Crystal record: Y4TiP5 (I4/m)

Y4TiP5 was built from Y4ScP5 (I4/m) by replacing Sc by Ti.

How was it computed?
We optimised the atoms and lattice with plane-wave r2SCAN in VASP, keeping the symmetry. We then ran the hybrid HSE06 (VASP) on the result. For comparison we relaxed it with PBEsol (VASP) and the machine-learned potential PET-OMat-S.

Computing times, on virtual CPUs of a shared Intel Xeon server
Method | k-points | One run
r2SCAN (VASP) | 6×6×6 | not given
r2SCAN (GPAW) | 6×6×6 | 21 min on 8 CPUs
PBEsol (VASP) | 6×6×6 | not given
rSCAN (Quantum ESPRESSO) | 6×6×6 | not given
OFR2 (VASP) | 6×6×6 | not given
HSE06 (VASP) | 6×6×6 | not given
PET-OMat-S | n/a | under 1 s on 1 CPU
One run is the wall time to compute the 10-atom cell from scratch, at fixed geometry with those k-points, plus any analysis of its bands, orbitals and charges, which differs between methods. HSE06 (VASP) takes its exact exchange from every second k-point along each axis.

The formation energy's elemental references include orthorhombic P. HSE06 tends to make a metal's bands too wide and its moments too large, so a GGA is often nearer to measurement. The density of states is a broadened average over interpolated bands, and can be 20% or more from the value at the Fermi level itself.

Where are the atoms?
The crystal is tetragonal (I4/m). Its primitive cell in fractional coordinates:
a, b, c = 6.778, 6.778, 6.778 Å; α, β, γ = 99.73°, 99.73°, 131.45°
P 0.5 0.5 0
P 0.095 0.7164 0.8115
P 0.905 0.2836 0.1885
P 0.2836 0.095 0.3786
P 0.7164 0.905 0.6214
Ti 0 0 0
Y 0.2001 0.4046 0.6047
Y 0.7999 0.5954 0.3953
Y 0.5954 0.2001 0.7955
Y 0.4046 0.7999 0.2045

What does the calculation predict?
Method | Formation energy (eV/atom) | Volume per atom (Å³) | Bulk modulus (GPa) | Density of states at E_F (states/eV per atom)
r2SCAN | −1.675 | 21.27 | n/a | 0.28
HSE06 | n/a | n/a | n/a | 0.21
PBEsol | −1.509 | 20.43 | n/a | 0.28
PET-OMat-S | −1.482 | 21.16 | 90 | n/a

It has no band gap in r2SCAN, and the states at the Fermi level are mainly Ti d and Y d. It has none in HSE06 either.

What is known of its stability?
At 0 K, PET-OMat-S finds a vibration that is very soft or unstable.